Relaxed structures: GaAlAsSb

In GaAlAsSb, one Al atom in 9 was replaced by Ni, Cd or In. All runs used one cell of 36 atoms, in which the atoms and the lattice relaxed.

Cd substituting for Al in GaAlAsSb (P3m1), 1 in 9, spin-polarized, relaxed in PBE (GPAW):
{"group": "R3m", "cell": {"a": 12.684, "c": 21.09}, "sites": [["Al", "3a", 0, 0, 0.1613], ["Al", "3a", 0, 0, 0.4936], ["Al", "18c", 0, 0.3321, 0.8273], ["As", "3a", 0, 0, 0.0425], ["As", "3a", 0, 0, 0.3749], ["As", "3a", 0, 0, 0.7026], ["As", "18c", 0.0019, 0.334, 0.3757], ["Cd", "3a", 0, 0, 0.8255], ["Ga", "9b", 0.2208, 0.1104, 0.6687], ["Ga", "9b", 0.2212, 0.4423, 0.673], ["Ga", "9b", 0.2219, 0.4438, 0.0048], ["Sb", "9b", 0.2187, 0.4373, 0.5464], ["Sb", "9b", 0.2217, 0.4434, 0.2077], ["Sb", "9b", 0.2219, 0.4438, 0.8762]]}

In substituting for Al in GaAlAsSb (P3m1), 1 in 9, relaxed in PBE (GPAW):
{"group": "R3m", "cell": {"a": 12.751, "c": 20.963}, "sites": [["Al", "3a", 0, 0, 0.1615], ["Al", "3a", 0, 0, 0.4946], ["Al", "18c", 0.0003, 0.3342, 0.8279], ["As", "3a", 0, 0, 0.042], ["As", "3a", 0, 0, 0.3752], ["As", "3a", 0, 0, 0.7026], ["As", "18c", 0.0008, 0.3334, 0.3755], ["Ga", "9b", 0.2216, 0.4432, 0.6727], ["Ga", "9b", 0.2218, 0.4435, 0.3361], ["Ga", "9b", 0.2222, 0.4443, 0.0045], ["In", "3a", 0, 0, 0.8285], ["Sb", "9b", 0.2172, 0.4344, 0.5449], ["Sb", "9b", 0.2219, 0.4438, 0.2078], ["Sb", "9b", 0.2221, 0.4442, 0.8755]]}
